Relaxed structures: YSeF

One point defect at a time was put into YSeF: F vacancy; Se vacancy; Y vacancy. The perfect cell has 24 atoms. Its lattice was held, and the atoms relaxed.

YSeF (P4/nmm), relaxed in r2SCAN:
{"group": "P4/nmm", "origin": 2, "cell": {"a": 3.874, "c": 7.079}, "sites": [["F", "2a", 0.25, 0.75, 0], ["Se", "2c", 0.25, 0.25, 0.6452], ["Y", "2c", 0.25, 0.25, 0.2149]]}

YSeF (P4/nmm), relaxed in PBEsol:
{"group": "P4/nmm", "origin": 2, "cell": {"a": 3.831, "c": 7.021}, "sites": [["F", "2a", 0.25, 0.75, 0], ["Se", "2c", 0.25, 0.25, 0.641], ["Y", "2c", 0.25, 0.25, 0.2151]]}

YSeF (P4/nmm), relaxed in r2SCAN+rVV10:
{"group": "P4/nmm", "origin": 2, "cell": {"a": 3.861, "c": 7.043}, "sites": [["F", "2a", 0.25, 0.75, 0], ["Se", "2c", 0.25, 0.25, 0.6449], ["Y", "2c", 0.25, 0.25, 0.2147]]}

A neutral F vacancy in YSeF (P4/nmm), 24-atom cell, spin-polarized, relaxed in r2SCAN:
{"group": "I-4m2", "cell": {"a": 7.749, "c": 14.158}, "sites": [["F", "2a", 0, 0, 0], ["F", "4f", 0, 0.5, 0.0017], ["F", "8g", 0.2478, 0.2478, 0], ["Se", "8i", 0, 0.248, 0.1784], ["Se", "8i", 0, 0.2488, 0.6732], ["Y", "8i", 0, 0.2491, 0.8927], ["Y", "8i", 0, 0.2543, 0.3925]]}

A neutral F vacancy in YSeF (P4/nmm), 24-atom cell, spin-polarized, relaxed in PBEsol:
{"group": "I-4m2", "cell": {"a": 7.662, "c": 14.042}, "sites": [["F", "2a", 0, 0, 0], ["F", "4f", 0, 0.5, 0.0016], ["F", "8g", 0.25, 0.25, 0], ["Se", "8i", 0, 0.2478, 0.1802], ["Se", "8i", 0, 0.2484, 0.6754], ["Y", "8i", 0, 0.2496, 0.8922], ["Y", "8i", 0, 0.2554, 0.3917]]}

A neutral F vacancy in YSeF (P4/nmm), 24-atom cell, spin-polarized, relaxed in r2SCAN+rVV10:
{"group": "I-4m2", "cell": {"a": 7.722, "c": 14.087}, "sites": [["F", "2b", 0, 0, 0.5], ["F", "4f", 0, 0.5, 0.5014], ["F", "8g", 0.2478, 0.2478, 0.5], ["Se", "8i", 0, 0.2482, 0.6785], ["Se", "8i", 0, 0.2487, 0.1735], ["Y", "8i", 0, 0.249, 0.3926], ["Y", "8i", 0, 0.254, 0.8928]]}

A neutral Se vacancy in YSeF (P4/nmm), 24-atom cell, spin-polarized, relaxed in r2SCAN (doubtful: the result may have an error that comes from the set-up or the analysis):
{"group": "I4mm", "cell": {"a": 7.749, "c": 14.158}, "sites": [["F", "8d", 0, 0.245, 0.4984], ["F", "8d", 0, 0.253, 0.0001], ["Se", "2a", 0, 0, 0.8238], ["Se", "4b", 0, 0.5, 0.3223], ["Se", "8c", 0.2458, 0.2458, 0.1796], ["Y", "2a", 0, 0, 0.1053], ["Y", "2a", 0, 0, 0.6101], ["Y", "4b", 0, 0.5, 0.1079], ["Y", "8c", 0.2484, 0.2484, 0.3918]]}

A neutral Se vacancy in YSeF (P4/nmm), 24-atom cell, spin-polarized, relaxed in PBEsol (doubtful: the result may have an error that comes from the set-up or the analysis):
{"group": "I4mm", "cell": {"a": 7.662, "c": 14.042}, "sites": [["F", "8d", 0, 0.2445, 0.497], ["F", "8d", 0, 0.2523, 0.9998], ["Se", "2a", 0, 0, 0.8216], ["Se", "4b", 0, 0.5, 0.3202], ["Se", "8c", 0.2461, 0.2461, 0.1816], ["Y", "2a", 0, 0, 0.1081], ["Y", "2a", 0, 0, 0.6105], ["Y", "4b", 0, 0.5, 0.1084], ["Y", "8c", 0.25, 0.25, 0.8921]]}

A neutral Se vacancy in YSeF (P4/nmm), 24-atom cell, spin-polarized, relaxed in r2SCAN+rVV10 (doubtful: the result may have an error that comes from the set-up or the analysis):
{"group": "I4mm", "cell": {"a": 7.722, "c": 14.087}, "sites": [["F", "8d", 0, 0.2451, 0.4985], ["F", "8d", 0, 0.253, 0], ["Se", "2a", 0, 0, 0.8238], ["Se", "4b", 0, 0.5, 0.3221], ["Se", "8c", 0.2459, 0.2459, 0.1797], ["Y", "2a", 0, 0, 0.1057], ["Y", "2a", 0, 0, 0.6102], ["Y", "4b", 0, 0.5, 0.1075], ["Y", "8c", 0.2482, 0.2482, 0.3919]]}

A neutral Y vacancy in YSeF (P4/nmm), 24-atom cell, spin-polarized, relaxed in r2SCAN (doubtful: the result may have an error that comes from the set-up or the analysis):
{"group": "I4mm", "cell": {"a": 7.749, "c": 14.158}, "sites": [["F", "8d", 0, 0.2433, 0.501], ["F", "8d", 0, 0.2766, 0.9919], ["Se", "2a", 0, 0, 0.3256], ["Se", "2a", 0, 0, 0.821], ["Se", "4b", 0, 0.5, 0.3161], ["Se", "8c", 0.2494, 0.2494, 0.6812], ["Y", "2a", 0, 0, 0.6111], ["Y", "4b", 0, 0.5, 0.1048], ["Y", "8c", 0.2483, 0.2483, 0.8991]]}

A neutral Y vacancy in YSeF (P4/nmm), 24-atom cell, spin-polarized, relaxed in PBEsol (doubtful):
{"group": "I4mm", "cell": {"a": 7.662, "c": 14.042}, "sites": [["F", "8d", 0, 0.2444, 0.5016], ["F", "8d", 0, 0.2753, 0.9919], ["Se", "2a", 0, 0, 0.3225], ["Se", "2a", 0, 0, 0.8195], ["Se", "4b", 0, 0.5, 0.3146], ["Se", "8c", 0.2487, 0.2487, 0.6833], ["Y", "2a", 0, 0, 0.6116], ["Y", "4b", 0, 0.5, 0.104], ["Y", "8c", 0.2495, 0.2495, 0.8986]]}

A neutral Y vacancy in YSeF (P4/nmm), 24-atom cell, spin-polarized, relaxed in r2SCAN+rVV10 (doubtful: the result may have an error that comes from the set-up or the analysis):
{"group": "I4mm", "cell": {"a": 7.722, "c": 14.087}, "sites": [["F", "8d", 0, 0.2433, 0.501], ["F", "8d", 0, 0.2754, 0.9923], ["Se", "2a", 0, 0, 0.325], ["Se", "2a", 0, 0, 0.8206], ["Se", "4b", 0, 0.5, 0.3162], ["Se", "8c", 0.2498, 0.2498, 0.1812], ["Y", "2a", 0, 0, 0.611], ["Y", "4b", 0, 0.5, 0.1047], ["Y", "8c", 0.2482, 0.2482, 0.8991]]}
